Relaxed structures: Pt2CuAl

In Pt2CuAl, one Al atom in 8 was replaced by Si, Zn or Sn. All runs used one cell of 32 atoms, in which the atoms and the lattice relaxed.

Pt2CuAl (P4/mmm), relaxed in HISS:
{"group": "P4/mmm", "cell": {"a": 3.97, "c": 3.466}, "sites": [["Al", "1c", 0.5, 0.5, 0], ["Cu", "1a", 0, 0, 0], ["Pt", "2e", 0, 0.5, 0.5]]}

Si substituting for Al in Pt2CuAl (P4/mmm), 1 in 8, relaxed in r2SCAN:
{"group": "I4/mmm", "cell": {"a": 7.924, "c": 13.986}, "sites": [["Al", "2a", 0, 0, 0], ["Al", "4c", 0, 0.5, 0], ["Al", "4d", 0, 0.5, 0.25], ["Al", "4e", 0, 0, 0.2494], ["Cu", "8f", 0.25, 0.25, 0.25], ["Cu", "8h", 0.245, 0.245, 0], ["Pt", "16n", 0, 0.2473, 0.3785], ["Pt", "16n", 0, 0.2511, 0.1262], ["Si", "2b", 0, 0, 0.5]]}

Si substituting for Al in Pt2CuAl (P4/mmm), 1 in 8, relaxed in PBEsol:
{"group": "I4/mmm", "cell": {"a": 7.876, "c": 14.013}, "sites": [["Al", "2a", 0, 0, 0], ["Al", "4c", 0, 0.5, 0], ["Al", "4d", 0, 0.5, 0.25], ["Al", "4e", 0, 0, 0.2496], ["Cu", "8f", 0.25, 0.25, 0.25], ["Cu", "8h", 0.2453, 0.2453, 0], ["Pt", "16n", 0, 0.2475, 0.3783], ["Pt", "16n", 0, 0.251, 0.1262], ["Si", "2b", 0, 0, 0.5]]}

Si substituting for Al in Pt2CuAl (P4/mmm), 1 in 8, relaxed in HISS:
{"group": "I4/mmm", "cell": {"a": 7.929, "c": 13.867}, "sites": [["Al", "2b", 0, 0, 0.5], ["Al", "4c", 0, 0.5, 0], ["Al", "4d", 0, 0.5, 0.25], ["Al", "4e", 0, 0, 0.2508], ["Cu", "8f", 0.25, 0.25, 0.25], ["Cu", "8h", 0.245, 0.245, 0.5], ["Pt", "16n", 0, 0.2469, 0.1211], ["Pt", "16n", 0, 0.2511, 0.3739], ["Si", "2a", 0, 0, 0]]}

Si substituting for Al in Pt2CuAl (P4/mmm), 1 in 8, relaxed in HSE06:
{"group": "I4/mmm", "cell": {"a": 7.941, "c": 13.941}, "sites": [["Al", "2a", 0, 0, 0], ["Al", "4c", 0, 0.5, 0], ["Al", "4d", 0, 0.5, 0.25], ["Al", "4e", 0, 0, 0.2493], ["Cu", "8f", 0.25, 0.25, 0.25], ["Cu", "8h", 0.245, 0.245, 0], ["Pt", "16n", 0, 0.2471, 0.3787], ["Pt", "16n", 0, 0.2511, 0.1261], ["Si", "2b", 0, 0, 0.5]]}

Zn substituting for Al in Pt2CuAl (P4/mmm), 1 in 8, relaxed in r2SCAN:
{"group": "I4/mmm", "cell": {"a": 7.934, "c": 13.985}, "sites": [["Al", "2b", 0, 0, 0.5], ["Al", "4c", 0, 0.5, 0], ["Al", "4d", 0, 0.5, 0.25], ["Al", "4e", 0, 0, 0.2498], ["Cu", "8f", 0.25, 0.25, 0.25], ["Cu", "8h", 0.2473, 0.2473, 0], ["Pt", "16n", 0, 0.249, 0.3761], ["Pt", "16n", 0, 0.252, 0.1272], ["Zn", "2a", 0, 0, 0]]}

Zn substituting for Al in Pt2CuAl (P4/mmm), 1 in 8, relaxed in PBEsol:
{"group": "I4/mmm", "cell": {"a": 7.88, "c": 14.023}, "sites": [["Al", "2b", 0, 0, 0.5], ["Al", "4c", 0, 0.5, 0], ["Al", "4d", 0, 0.5, 0.25], ["Al", "4e", 0, 0, 0.2498], ["Cu", "8f", 0.25, 0.25, 0.25], ["Cu", "8h", 0.2475, 0.2475, 0], ["Pt", "16n", 0, 0.2492, 0.376], ["Pt", "16n", 0, 0.2516, 0.1269], ["Zn", "2a", 0, 0, 0]]}

Zn substituting for Al in Pt2CuAl (P4/mmm), 1 in 8, relaxed in HISS:
{"group": "I4/mmm", "cell": {"a": 7.943, "c": 13.864}, "sites": [["Al", "2b", 0, 0, 0.5], ["Al", "4c", 0, 0.5, 0], ["Al", "4d", 0, 0.5, 0.25], ["Al", "4e", 0, 0, 0.2496], ["Cu", "8f", 0.25, 0.25, 0.25], ["Cu", "8h", 0.2471, 0.2471, 0], ["Pt", "16n", 0, 0.2489, 0.3761], ["Pt", "16n", 0, 0.2525, 0.1275], ["Zn", "2a", 0, 0, 0]]}

Zn substituting for Al in Pt2CuAl (P4/mmm), 1 in 8, relaxed in HSE06:
{"group": "I4/mmm", "cell": {"a": 7.968, "c": 13.9}, "sites": [["Al", "2a", 0, 0, 0], ["Al", "4c", 0, 0.5, 0], ["Al", "4d", 0, 0.5, 0.25], ["Al", "4e", 0, 0, 0.2504], ["Cu", "8f", 0.25, 0.25, 0.25], ["Cu", "8h", 0.247, 0.247, 0.5], ["Pt", "16n", 0, 0.2488, 0.1238], ["Pt", "16n", 0, 0.2526, 0.3724], ["Zn", "2b", 0, 0, 0.5]]}

Sn substituting for Al in Pt2CuAl (P4/mmm), 1 in 8, relaxed in r2SCAN:
{"group": "I4/mmm", "cell": {"a": 7.952, "c": 14.153}, "sites": [["Al", "2b", 0, 0, 0.5], ["Al", "4c", 0, 0.5, 0], ["Al", "4d", 0, 0.5, 0.25], ["Al", "4e", 0, 0, 0.2516], ["Cu", "8f", 0.25, 0.25, 0.25], ["Cu", "8h", 0.2486, 0.2486, 0.5], ["Pt", "16n", 0, 0.2489, 0.3757], ["Pt", "16n", 0, 0.2549, 0.1294], ["Sn", "2a", 0, 0, 0]]}

Sn substituting for Al in Pt2CuAl (P4/mmm), 1 in 8, relaxed in PBEsol:
{"group": "I4/mmm", "cell": {"a": 7.903, "c": 14.177}, "sites": [["Al", "2a", 0, 0, 0], ["Al", "4c", 0, 0.5, 0], ["Al", "4d", 0, 0.5, 0.25], ["Al", "4e", 0, 0, 0.2487], ["Cu", "8f", 0.25, 0.25, 0.25], ["Cu", "8h", 0.2485, 0.2485, 0], ["Pt", "16n", 0, 0.2489, 0.1244], ["Pt", "16n", 0, 0.2548, 0.3708], ["Sn", "2b", 0, 0, 0.5]]}

Sn substituting for Al in Pt2CuAl (P4/mmm), 1 in 8, relaxed in HISS:
{"group": "I4/mmm", "cell": {"a": 7.959, "c": 14.028}, "sites": [["Al", "2a", 0, 0, 0], ["Al", "4c", 0, 0.5, 0], ["Al", "4d", 0, 0.5, 0.25], ["Al", "4e", 0, 0, 0.248], ["Cu", "8f", 0.25, 0.25, 0.25], ["Cu", "8h", 0.249, 0.249, 0], ["Pt", "16n", 0, 0.249, 0.1245], ["Pt", "16n", 0, 0.2546, 0.371], ["Sn", "2b", 0, 0, 0.5]]}

Sn substituting for Al in Pt2CuAl (P4/mmm), 1 in 8, relaxed in HSE06:
{"group": "I4/mmm", "cell": {"a": 7.971, "c": 14.104}, "sites": [["Al", "2a", 0, 0, 0], ["Al", "4c", 0, 0.5, 0], ["Al", "4d", 0, 0.5, 0.25], ["Al", "4e", 0, 0, 0.2482], ["Cu", "8f", 0.25, 0.25, 0.25], ["Cu", "8h", 0.2489, 0.2489, 0], ["Pt", "16n", 0, 0.2489, 0.1244], ["Pt", "16n", 0, 0.2548, 0.3708], ["Sn", "2b", 0, 0, 0.5]]}
